Relaxed structures: SrCaV2O6

In SrCaV2O6, every Sr atom was replaced by Ba or Pb. Each began in the structure of SrCaV2O6, and the atoms and the lattice relaxed within its symmetry.

BaCaV2O6 (P4/mmm), held on the lattice of SrCaV2O6, spin-polarized, relaxed in PBE (VASP):
{"group": "P4/mmm", "cell": {"a": 3.837, "c": 7.659}, "sites": [["Ba", "1a", 0, 0, 0], ["Ca", "1b", 0, 0, 0.5], ["O", "1c", 0.5, 0.5, 0], ["O", "1d", 0.5, 0.5, 0.5], ["O", "4i", 0, 0.5, 0.2651], ["V", "2h", 0.5, 0.5, 0.2597]]}
